Relaxed structures: HfSe

Films of HfSe with (100) faces were cut to different thicknesses. Each has the bulk's composition, and bare surfaces. The in-plane lattice was held at the bulk's, and all atoms relaxed.

HfSe (I41md), relaxed in r2SCAN+rVV10:
{"group": "I4_1md", "cell": {"a": 3.539, "c": 12.237}, "sites": [["Hf", "4a", 0, 0, 0.75], ["Se", "4a", 0, 0, 0.333]]}

The (100) surface of HfSe (I41md), 5.3 Å film, relaxed in r2SCAN:
12
Lattice="12.2879 0 0 0 3.5496 0 0 0 16.5234" pbc="T T F"
Se 1.163 1.775 6.369
Hf 5.75 1.775 6.427
Hf 3.199 0 6.477
Se 10.296 0 6.502
Hf 0.048 0 8.262
Se 7.083 0 8.262
Se 4.023 1.775 8.262
Hf 9.444 1.775 8.262
Hf 3.199 0 10.046
Se 10.296 0 10.022
Hf 5.75 1.775 10.096
Se 1.163 1.775 10.154

The (100) surface of HfSe (I41md), 5.3 Å film, relaxed in PBEsol:
12
Lattice="12.1493 0 0 0 3.5208 0 0 0 16.5234" pbc="T T F"
Se 1.13 1.76 6.367
Hf 5.731 1.76 6.449
Hf 3.156 0 6.514
Se 10.193 0 6.537
Hf 0.084 0 8.262
Se 6.98 0 8.262
Se 3.984 1.76 8.262
Hf 9.252 1.76 8.262
Hf 3.156 0 10.01
Se 10.193 0 9.987
Hf 5.731 1.76 10.074
Se 1.13 1.76 10.156

The (100) surface of HfSe (I41md), 5.3 Å film, relaxed in r2SCAN+rVV10:
12
Lattice="12.2361 0 0 0 3.5392 0 0 0 16.5234" pbc="T T F"
Se 1.153 1.77 6.375
Hf 5.74 1.77 6.428
Hf 3.186 0 6.483
Se 10.246 0 6.5
Hf 0.044 0 8.262
Se 7.055 0 8.262
Se 4.014 1.77 8.262
Hf 9.393 1.77 8.262
Hf 3.186 0 10.04
Se 10.246 0 10.023
Se 1.153 1.77 10.148
Hf 5.74 1.77 10.096

The (100) surface of HfSe (I41md), 7.0 Å film, relaxed in r2SCAN:
16
Lattice="12.2879 0 0 0 3.5496 0 0 0 18.2851" pbc="T T F"
Se 10.251 0 6.262
Se 1.234 1.775 6.305
Hf 5.733 1.775 6.603
Hf 3.236 0 6.734
Hf 0.035 0 8.026
Hf 9.259 1.775 7.951
Se 7.099 0 8.245
Se 4.095 1.775 8.578
Se 10.239 0 9.707
Se 0.955 1.775 10.04
Hf 3.115 0 10.334
Hf 6.179 1.775 10.259
Hf 9.38 1.775 11.551
Hf 11.877 0 11.682
Se 7.378 0 11.98
Se 4.107 1.775 12.023

The (100) surface of HfSe (I41md), 7.0 Å film, relaxed in PBEsol:
16
Lattice="12.1493 0 0 0 3.5208 0 0 0 18.2851" pbc="T T F"
Se 10.14 0 6.274
Se 1.212 1.76 6.317
Hf 5.708 1.76 6.641
Hf 3.2 0 6.765
Hf 0.043 0 8.038
Hf 9.132 1.76 7.956
Se 7.006 0 8.288
Se 4.04 1.76 8.588
Se 10.115 0 9.698
Se 0.932 1.76 9.997
Hf 6.118 1.76 10.247
Hf 3.057 0 10.329
Hf 9.275 1.76 11.52
Hf 11.783 0 11.644
Se 7.287 0 11.968
Se 4.065 1.76 12.011

The (100) surface of HfSe (I41md), 7.0 Å film, relaxed in r2SCAN+rVV10:
16
Lattice="12.2361 0 0 0 3.5392 0 0 0 18.2851" pbc="T T F"
Se 10.202 0 6.265
Se 1.225 1.77 6.303
Hf 5.725 1.77 6.609
Hf 3.224 0 6.736
Hf 0.034 0 8.026
Hf 9.214 1.77 7.957
Se 7.069 0 8.26
Se 4.078 1.77 8.576
Se 10.196 0 9.709
Se 0.951 1.77 10.025
Hf 3.096 0 10.328
Hf 6.153 1.77 10.259
Hf 9.342 1.77 11.549
Hf 11.843 0 11.676
Se 7.343 0 11.982
Se 4.084 1.77 12.02

The (100) surface of HfSe (I41md), 8.8 Å film, relaxed in r2SCAN:
20
Lattice="12.2879 0 0 0 3.5496 0 0 0 20.0468" pbc="T T F"
Se 1.156 1.775 6.288
Hf 5.703 1.775 6.404
Se 10.22 0 6.485
Hf 3.179 0 6.558
Hf 0.031 0 8.118
Se 7.148 0 8.131
Hf 9.325 1.775 8.238
Se 4.106 1.775 8.375
Hf 3.039 0 10.023
Se 10.35 0 10.023
Se 0.999 1.775 10.023
Hf 6.228 1.775 10.023
Se 4.106 1.775 11.672
Hf 9.325 1.775 11.809
Hf 0.031 0 11.929
Se 7.148 0 11.916
Hf 3.179 0 13.488
Se 10.22 0 13.562
Hf 5.703 1.775 13.643
Se 1.156 1.775 13.759

The (100) surface of HfSe (I41md), 8.8 Å film, relaxed in PBEsol:
20
Lattice="12.1493 0 0 0 3.5208 0 0 0 20.0468" pbc="T T F"
Se 1.13 1.76 6.333
Hf 5.696 1.76 6.447
Se 10.122 0 6.498
Hf 3.145 0 6.599
Hf 0.042 0 8.156
Se 7.054 0 8.161
Hf 9.196 1.76 8.234
Se 4.054 1.76 8.38
Hf 2.997 0 10.023
Se 10.207 0 10.023
Se 0.974 1.76 10.023
Hf 6.146 1.76 10.023
Se 4.054 1.76 11.667
Hf 9.196 1.76 11.813
Hf 0.042 0 11.89
Se 7.054 0 11.886
Hf 3.145 0 13.448
Se 10.122 0 13.549
Hf 5.696 1.76 13.599
Se 1.13 1.76 13.714

The (100) surface of HfSe (I41md), 8.8 Å film, relaxed in r2SCAN+rVV10:
20
Lattice="12.2361 0 0 0 3.5392 0 0 0 20.0468" pbc="T T F"
Se 1.147 1.77 6.297
Hf 5.695 1.77 6.412
Se 10.174 0 6.487
Hf 3.167 0 6.565
Hf 0.031 0 8.126
Se 7.118 0 8.14
Hf 9.282 1.77 8.242
Se 4.089 1.77 8.375
Hf 3.027 0 10.023
Se 10.303 0 10.023
Se 0.993 1.77 10.023
Hf 6.199 1.77 10.023
Se 4.089 1.77 11.672
Hf 9.282 1.77 11.805
Hf 0.031 0 11.921
Se 7.118 0 11.907
Hf 3.167 0 13.482
Se 10.174 0 13.56
Hf 5.695 1.77 13.635
Se 1.147 1.77 13.75

The (100) surface of HfSe (I41md), 10.6 Å film, relaxed in r2SCAN:
24
Lattice="12.2879 0 0 0 3.5496 0 0 0 21.8085" pbc="T T F"
Se 1.171 1.775 6.256
Se 10.212 0 6.392
Hf 5.687 1.775 6.483
Hf 3.186 0 6.643
Hf 0.03 0 8.04
Se 7.122 0 8.141
Hf 9.303 1.775 8.125
Se 4.078 1.775 8.465
Se 10.316 0 9.906
Se 1.026 1.775 9.946
Hf 6.211 1.775 10.061
Hf 3.073 0 10.183
Hf 9.216 1.775 11.625
Hf 0.067 0 11.748
Se 7.17 0 11.862
Se 4.172 1.775 11.902
Se 10.222 0 13.343
Hf 3.159 0 13.683
Se 0.978 1.775 13.668
Hf 6.174 1.775 13.768
Hf 9.33 1.775 15.165
Hf 11.83 0 15.325
Se 4.068 1.775 15.416
Se 7.315 0 15.553

The (100) surface of HfSe (I41md), 10.6 Å film, relaxed in PBEsol:
24
Lattice="12.1493 0 0 0 3.5208 0 0 0 21.8085" pbc="T T F"
Se 1.15 1.76 6.293
Se 10.101 0 6.405
Hf 5.683 1.76 6.542
Hf 3.154 0 6.697
Hf 0.039 0 8.068
Hf 9.175 1.76 8.128
Se 7.031 0 8.21
Se 4.03 1.76 8.484
Se 10.184 0 9.898
Se 1.01 1.76 9.941
Hf 6.128 1.76 10.09
Hf 3.037 0 10.187
Hf 9.111 1.76 11.622
Hf 0.053 0 11.718
Se 7.085 0 11.868
Se 4.109 1.76 11.911
Se 10.105 0 13.325
Se 0.956 1.76 13.598
Hf 3.101 0 13.68
Hf 6.114 1.76 13.74
Hf 9.228 1.76 15.111
Hf 11.757 0 15.267
Se 4.026 1.76 15.403
Se 7.225 0 15.516

The (100) surface of HfSe (I41md), 10.6 Å film, relaxed in r2SCAN+rVV10:
24
Lattice="12.2361 0 0 0 3.5392 0 0 0 21.8085" pbc="T T F"
Se 1.163 1.77 6.264
Se 10.163 0 6.396
Hf 5.682 1.77 6.495
Hf 3.175 0 6.651
Hf 0.029 0 8.047
Hf 9.258 1.77 8.131
Se 7.091 0 8.16
Se 4.063 1.77 8.467
Se 10.269 0 9.908
Se 1.021 1.77 9.943
Hf 6.182 1.77 10.069
Hf 3.06 0 10.182
Hf 9.178 1.77 11.627
Hf 0.064 0 11.739
Se 7.139 0 11.865
Se 4.151 1.77 11.901
Se 10.181 0 13.341
Se 0.973 1.77 13.648
Hf 3.14 0 13.677
Hf 6.147 1.77 13.761
Hf 9.293 1.77 15.157
Hf 11.8 0 15.313
Se 4.045 1.77 15.412
Se 7.281 0 15.545
